TaSi3C3Sn (Pmm2)

TaSi3C3Sn was built from GeSi3C3Sn (Pmm2; itself made from SiC by substitution) by replacing Ge by Ta.

Method
The geometry is from PBE (VASP, 520 eV cutoff) under symmetry constraints. Values from the machine-learned potential PET-OMAD-S follow a separate relaxation.

Computing times, on virtual CPUs of a shared server
Method | k-points | One run
PBE (VASP) | 11×5×7 | 2.7 min on 1 CPU
LAK (VASP) | 11×5×7 | 5.3 min on 2 CPUs
PET-OMAD-S | n/a | under 1 s on 1 CPU
One run is the wall time to compute the 8-atom cell from scratch, at fixed geometry with those k-points, plus any analysis of its bands, orbitals and charges, which differs between methods.

The density of states is a broadened average over interpolated bands, and can be 20% or more from the value at the Fermi level itself. The formation energy's elemental references include diamond-cubic C.

Structure
data_TaSi3C3Sn
_symmetry_space_group_name_H-M 'Pmm2'
_symmetry_Int_Tables_number 25
_cell_length_a 3.053
_cell_length_b 7.79
_cell_length_c 5.006
_cell_angle_alpha 90
_cell_angle_beta 90
_cell_angle_gamma 90
loop_
_atom_site_label
_atom_site_fract_x
_atom_site_fract_y
_atom_site_fract_z
C1 0 0 0.9916
C2 0.5 0.1007 0.5315
Si1 0.5 0 0.1931
Si2 0 0.1815 0.7227
Ta1 0 0.5 0.9013
Sn1 0.5 0.5 0.4057

Stability
At 0 K, PET-OMAD-S finds it unstable, with imaginary vibration at the zone centre (down to 252i cm⁻¹). In PBE it is unstable against its elements.

Properties
Formation energy (eV/atom): PBE gives 0.294, PET-OMAD-S gives 0.295
Volume per atom (Å³): PBE gives 14.88, PET-OMAD-S gives 14.40
Density of states at E_F (states/eV per atom): PBE gives 0.35

It has no band gap in PBE.